Relaxed structures: Au3InSb

A uniaxial stress strained Au3InSb along [001]. Positive strain is tensile. Indices refer to the conventional cell of the ordered crystal (P2/m). The atoms and the rest of the lattice relaxed, so that the only stress is the imposed one.

Au3InSb (P2/m), -3% uniaxial strain along [001], relaxed in PBEsol (VASP):
{"group": "P2/m", "cell": {"a": 5.942, "b": 4.868, "c": 7.421, "beta": 92.55}, "sites": [["Au", "1a", 0, 0, 0], ["Au", "1f", 0, 0.5, 0.5], ["Au", "2m", 0.1937, 0, 0.6574], ["Au", "2n", 0.1932, 0.5, 0.153], ["In", "2n", 0.3232, 0.5, 0.8068], ["Sb", "2m", 0.314, 0, 0.3053]]}

Au3InSb (P2/m), -1.5% uniaxial strain along [001], relaxed in PBEsol (VASP):
{"group": "P2/m", "cell": {"a": 5.903, "b": 4.837, "c": 7.537, "beta": 92.34}, "sites": [["Au", "1a", 0, 0, 0], ["Au", "1f", 0, 0.5, 0.5], ["Au", "2m", 0.1944, 0, 0.6582], ["Au", "2n", 0.1946, 0.5, 0.1537], ["In", "2n", 0.3193, 0.5, 0.8103], ["Sb", "2m", 0.3118, 0, 0.3083]]}

Au3InSb (P2/m), +1.5% uniaxial strain along [001], relaxed in PBEsol (VASP):
{"group": "P2/m", "cell": {"a": 5.86, "b": 4.756, "c": 7.767, "beta": 92.07}, "sites": [["Au", "1a", 0, 0, 0], ["Au", "1f", 0, 0.5, 0.5], ["Au", "2m", 0.195, 0, 0.6595], ["Au", "2n", 0.1984, 0.5, 0.1557], ["In", "2n", 0.3127, 0.5, 0.8183], ["Sb", "2m", 0.3101, 0, 0.3146]]}

Au3InSb (P2/m), +3% uniaxial strain along [001], relaxed in PBEsol (VASP) (doubtful):
{"group": "P2/m", "cell": {"a": 5.879, "b": 4.668, "c": 7.882, "beta": 91.1}, "sites": [["Au", "1a", 0, 0, 0], ["Au", "1f", 0, 0.5, 0.5], ["Au", "2m", 0.1969, 0, 0.6646], ["Au", "2n", 0.1968, 0.5, 0.1607], ["In", "2n", 0.3142, 0.5, 0.828], ["Sb", "2m", 0.3089, 0, 0.3234]]}

Au3InSb (P2/m), +3% uniaxial strain along [001], other dimensions held, relaxed in PBEsol (VASP):
{"group": "P2/m", "cell": {"a": 5.877, "b": 4.801, "c": 7.882, "beta": 92.28}, "sites": [["Au", "1a", 0, 0, 0], ["Au", "1f", 0, 0.5, 0.5], ["Au", "2m", 0.1965, 0, 0.6568], ["Au", "2n", 0.2022, 0.5, 0.1539], ["In", "2n", 0.3072, 0.5, 0.817], ["Sb", "2m", 0.3069, 0, 0.3127]]}
